Relaxed structures: Bi4SSeTe4

A uniaxial stress strained Bi4SSeTe4 along [11-20]. Positive strain is tensile. Indices refer to the conventional cell of the ordered crystal (R3m). The atoms and the rest of the lattice relaxed, so that the only stress is the imposed one.

Bi4SSeTe4 (R3m), -2% uniaxial strain along [11-20], relaxed in r2SCAN+rVV10 (VASP):
{"group": "Cm", "cell": {"a": 7.466, "b": 4.203, "c": 20.619, "beta": 96.2}, "sites": [["Bi", "2a", 0.1974, 0.5, 0.092], ["Bi", "2a", 0.1992, 0, 0.5979], ["Bi", "2a", 0.2967, 0.5, 0.3924], ["Bi", "2a", 0.309, 0, 0.9223], ["S", "2a", 0.0024, 0, 0.0076], ["Se", "2a", 0.3879, 0, 0.1655], ["Te", "2a", 0.1016, 0, 0.3058], ["Te", "2a", 0.113, 0.5, 0.8354], ["Te", "2a", 0.3945, 0.5, 0.6851], ["Te", "2a", 0.4982, 0, 0.4959]]}

Bi4SSeTe4 (R3m), -2% uniaxial strain along [11-20], relaxed in rev-vdW-DF2 (VASP):
{"group": "Cm", "cell": {"a": 7.501, "b": 4.224, "c": 20.25, "beta": 96.37}, "sites": [["Bi", "2a", 0.1975, 0.5, 0.0933], ["Bi", "2a", 0.1999, 0, 0.5999], ["Bi", "2a", 0.296, 0.5, 0.3902], ["Bi", "2a", 0.3085, 0, 0.921], ["S", "2a", 0.0025, 0, 0.0077], ["Se", "2a", 0.3893, 0, 0.1695], ["Te", "2a", 0.0999, 0, 0.3011], ["Te", "2a", 0.1117, 0.5, 0.8316], ["Te", "2a", 0.3963, 0.5, 0.6898], ["Te", "2a", 0.4984, 0, 0.496]]}

Bi4SSeTe4 (R3m), -1% uniaxial strain along [11-20], relaxed in r2SCAN+rVV10 (VASP):
{"group": "Cm", "cell": {"a": 7.447, "b": 4.246, "c": 20.549, "beta": 96.57}, "sites": [["Bi", "2a", 0.1973, 0.5, 0.0921], ["Bi", "2a", 0.1992, 0, 0.598], ["Bi", "2a", 0.2971, 0.5, 0.3923], ["Bi", "2a", 0.3083, 0, 0.9223], ["S", "2a", 0.0025, 0, 0.0076], ["Se", "2a", 0.3881, 0, 0.1655], ["Te", "2a", 0.1018, 0, 0.3057], ["Te", "2a", 0.1125, 0.5, 0.8354], ["Te", "2a", 0.3948, 0.5, 0.6852], ["Te", "2a", 0.4984, 0, 0.4959]]}

Bi4SSeTe4 (R3m), -1% uniaxial strain along [11-20], relaxed in rev-vdW-DF2 (VASP):
{"group": "Cm", "cell": {"a": 7.483, "b": 4.267, "c": 20.18, "beta": 96.74}, "sites": [["Bi", "2a", 0.1976, 0.5, 0.0933], ["Bi", "2a", 0.2, 0, 0.6], ["Bi", "2a", 0.2963, 0.5, 0.3901], ["Bi", "2a", 0.3079, 0, 0.921], ["S", "2a", 0.0026, 0, 0.0077], ["Se", "2a", 0.3895, 0, 0.1694], ["Te", "2a", 0.1, 0, 0.301], ["Te", "2a", 0.1112, 0.5, 0.8316], ["Te", "2a", 0.3965, 0.5, 0.6898], ["Te", "2a", 0.4985, 0, 0.496]]}

Bi4SSeTe4 (R3m), +1% uniaxial strain along [11-20], relaxed in r2SCAN+rVV10 (VASP):
{"group": "Cm", "cell": {"a": 7.409, "b": 4.332, "c": 20.412, "beta": 97.33}, "sites": [["Bi", "2a", 0.1935, 0.5, 0.0776], ["Bi", "2a", 0.2022, 0, 0.608], ["Bi", "2a", 0.3007, 0.5, 0.4019], ["Bi", "2a", 0.3024, 0, 0.9078], ["S", "2a", 0.4974, 0.5, 0.9923], ["Se", "2a", 0.1111, 0.5, 0.8346], ["Te", "2a", 0.0012, 0.5, 0.5041], ["Te", "2a", 0.1048, 0, 0.3147], ["Te", "2a", 0.3889, 0, 0.1645], ["Te", "2a", 0.3979, 0.5, 0.6946]]}

Bi4SSeTe4 (R3m), +1% uniaxial strain along [11-20], relaxed in rev-vdW-DF2 (VASP):
{"group": "Cm", "cell": {"a": 7.446, "b": 4.353, "c": 20.038, "beta": 97.48}, "sites": [["Bi", "2a", 0.1937, 0.5, 0.0789], ["Bi", "2a", 0.2033, 0, 0.6102], ["Bi", "2a", 0.2999, 0.5, 0.3998], ["Bi", "2a", 0.3019, 0, 0.9066], ["S", "2a", 0.4973, 0.5, 0.9922], ["Se", "2a", 0.1098, 0.5, 0.8306], ["Te", "2a", 0.0012, 0.5, 0.504], ["Te", "2a", 0.1032, 0, 0.3099], ["Te", "2a", 0.39, 0, 0.1684], ["Te", "2a", 0.3997, 0.5, 0.6993]]}

Bi4SSeTe4 (R3m), +2% uniaxial strain along [11-20], relaxed in r2SCAN+rVV10 (VASP):
{"group": "Cm", "cell": {"a": 7.393, "b": 4.375, "c": 20.327, "beta": 97.7}, "sites": [["Bi", "2a", 0.1943, 0.5, 0.0775], ["Bi", "2a", 0.2026, 0, 0.6082], ["Bi", "2a", 0.3003, 0.5, 0.4017], ["Bi", "2a", 0.3019, 0, 0.9078], ["S", "2a", 0.4971, 0.5, 0.9922], ["Se", "2a", 0.1105, 0.5, 0.8346], ["Te", "2a", 0.0011, 0.5, 0.5041], ["Te", "2a", 0.1042, 0, 0.3144], ["Te", "2a", 0.3894, 0, 0.1645], ["Te", "2a", 0.3984, 0.5, 0.6948]]}

Bi4SSeTe4 (R3m), +2% uniaxial strain along [11-20], relaxed in rev-vdW-DF2 (VASP):
{"group": "Cm", "cell": {"a": 7.427, "b": 4.396, "c": 19.968, "beta": 97.87}, "sites": [["Bi", "2a", 0.1946, 0.5, 0.0789], ["Bi", "2a", 0.2031, 0, 0.6104], ["Bi", "2a", 0.2998, 0.5, 0.3998], ["Bi", "2a", 0.3015, 0, 0.9065], ["S", "2a", 0.4973, 0.5, 0.9922], ["Se", "2a", 0.1094, 0.5, 0.8307], ["Te", "2a", 0.0011, 0.5, 0.504], ["Te", "2a", 0.1029, 0, 0.3098], ["Te", "2a", 0.3907, 0, 0.1683], ["Te", "2a", 0.3996, 0.5, 0.6995]]}

Bi4SSeTe4 (R3m), +2% uniaxial strain along [11-20], other dimensions held, relaxed in r2SCAN+rVV10 (VASP):
{"group": "Cm", "cell": {"a": 7.429, "b": 4.375, "c": 20.476, "beta": 96.95}, "sites": [["Bi", "2a", 0.1963, 0.5, 0.0917], ["Bi", "2a", 0.1969, 0, 0.5974], ["Bi", "2a", 0.2999, 0.5, 0.3925], ["Bi", "2a", 0.308, 0, 0.9231], ["S", "2a", 0.0029, 0, 0.0078], ["Se", "2a", 0.3857, 0, 0.1641], ["Te", "2a", 0.1063, 0, 0.3068], ["Te", "2a", 0.1151, 0.5, 0.837], ["Te", "2a", 0.3904, 0.5, 0.6838], ["Te", "2a", 0.4985, 0, 0.4958]]}

Bi4SSeTe4 (R3m), +2% uniaxial strain along [11-20], other dimensions held, relaxed in rev-vdW-DF2 (VASP):
{"group": "Cm", "cell": {"a": 7.465, "b": 4.396, "c": 20.11, "beta": 97.11}, "sites": [["Bi", "2a", 0.197, 0.5, 0.093], ["Bi", "2a", 0.1979, 0, 0.5997], ["Bi", "2a", 0.2988, 0.5, 0.3904], ["Bi", "2a", 0.3074, 0, 0.9215], ["S", "2a", 0.0027, 0, 0.0077], ["Se", "2a", 0.3873, 0, 0.1681], ["Te", "2a", 0.1044, 0, 0.3021], ["Te", "2a", 0.1135, 0.5, 0.8329], ["Te", "2a", 0.3924, 0.5, 0.6887], ["Te", "2a", 0.4986, 0, 0.496]]}
